Crystal record: VNiSi (F-43m)

This crystal was built from VNiSb (F-43m) by replacing Sb by Si.

PBEsol: plane-wave DFT (VASP), gave the structure
SevenNet-l3i5: machine-learned potential, relaxed for itself
r2SCAN: meta-GGA DFT (VASP), relaxed for itself
PBE: plane-wave DFT (GPAW), relaxed for itself

Computing times, on virtual CPUs of a shared server
Method | k-points | One run
PBEsol (VASP) | 12×12×12 | not given
PBE (GPAW) | 12×12×12 | 83 s on 2 CPUs
r2SCAN (VASP) | 12×12×12 | not given
SevenNet-l3i5 | n/a | under 1 s on 1 CPU
One run is the wall time to compute the 3-atom cell from scratch, at fixed geometry with those k-points, plus any analysis of its bands, orbitals and charges, which differs between methods.

The density of states is a broadened average over interpolated bands, and can be 20% or more from the value at the Fermi level itself. Bulk VNiSi was computed with parallel spins. At its relaxed geometry under PBEsol, the lower of two antiparallel starts ends about 30 meV per magnetic atom higher, and no other order was tried.

The crystal is cubic (F-43m). Its primitive cell in extended XYZ format, in Å:
3
Lattice="0 2.7102 2.7102 2.7102 0 2.7102 2.7102 2.7102 0" pbc="T T T"
V 0 0 0
Ni 4.065 4.065 4.065
Si 2.71 2.71 2.71

Formation energy (eV/atom): PBEsol gives −0.363, SevenNet-l3i5 gives −0.360, PBE gives −0.331
Spin moment per atom (μB): PBEsol gives 0.29, r2SCAN gives 0.33, PBE gives 0.31
Volume per atom (Å³): PBEsol gives 13.27, SevenNet-l3i5 gives 13.67, r2SCAN gives 13.47, PBE gives 13.78
Bulk modulus (GPa): PBEsol gives 184, SevenNet-l3i5 gives 265
Density of states at E_F (states/eV per atom): PBEsol gives 1.32, r2SCAN gives 1.10, PBE gives 1.33
Shear modulus (GPa): PBEsol gives 80, SevenNet-l3i5 gives 51
Debye temperature from elasticity (K): PBEsol gives 524, SevenNet-l3i5 gives 425

It has no band gap in PBEsol, and the states at the Fermi level are mainly V d and Ni d.

A sample of this composition has been made, with a cell that fits Pnma (Landrum et al., 1998).

At 0 K, PBEsol finds no imaginary vibration at the zone centre.